Computed properties of BiSb5Se9 (Cm)

This crystal was derived from Bi2Se3 (R-3m) by replacing 83.3% of the Bi by Sb in an ordered pattern.

HSE06+D3: hybrid DFT (VASP), gave the structure
r2SCAN+D3(BJ): meta-GGA DFT (VASP), relaxed for itself
PET-OMat-S+D3(BJ): machine-learned potential, relaxed for itself

Computing times, on virtual CPUs of a shared Intel Xeon server
Method | k-points | One run
HSE06+D3 (VASP) | 3×3×2 | 9.7 min on 16 CPUs
r2SCAN+D3(BJ) (VASP) | 4×4×3 | 5.3 min on 2 CPUs
TM (VASP) | 4×4×3 | 5.1 min on 2 CPUs
HSE12 (VASP) | 2×2×2 | 4.5 min on 8 CPUs
PET-OMat-S+D3(BJ) | n/a | under 1 s on 1 CPU
One run is the wall time to compute the 15-atom cell from scratch, at fixed geometry with those k-points, plus any analysis of its bands, orbitals and charges, which differs between methods. Semilocal runs correct the energies, forces and stresses of HSE06+D3 (VASP) for a coarse k-mesh, and a single run's time leaves them out.

Spin-orbit coupling is left out of the properties listed below, though the crystal holds Bi and Sb. HSE06+D3 (VASP): In tests on layered crystals, this functional mostly had a layer's own lattice within 1%, but put the layers 2 to 3% too far apart. The HSE06+D3 k-mesh is coarse, which can put its gap about 0.05 eV off.

The crystal is monoclinic, Cm (No. 8), with a = 6.985 Å, b = 12.091 Å, c = 10.046 Å, β = 103.4°. Its sites are Se 4b (0.169, 0.1663, 0.0025), 2a (0.665, 0, 0.0024), 4b (0.391, 0.1743, 0.6497), 2a (0.868, 0, 0.6495), 2a (0.448, 0, 0.3477), 4b (0.450, 0.3339, 0.3475); Sb 4b (0.064, 0.3338, 0.1926), 2a (0.065, 0, 0.1925), 4b (0.268, 0.3334, 0.8047); Bi 2a (0.271, 0, 0.8138).

At 0 K, PET-OMat-S+D3(BJ) finds no imaginary vibration in a supercell of 60 atoms.

Band gap (eV): HSE06+D3 gives 0.51, r2SCAN+D3(BJ) gives 0.24
Formation energy (eV/atom): r2SCAN+D3(BJ) gives −0.303, PET-OMat-S+D3(BJ) gives −0.301
Volume per atom (Å³): HSE06+D3 gives 27.51, r2SCAN+D3(BJ) gives 27.44, PET-OMat-S+D3(BJ) gives 26.77
Bulk modulus (GPa): PET-OMat-S+D3(BJ) gives 39

In HSE06+D3 the gap is direct in this ordered cell; the valence edge is mainly Se p and Sb s; the conduction edge is mainly Sb p and Se s.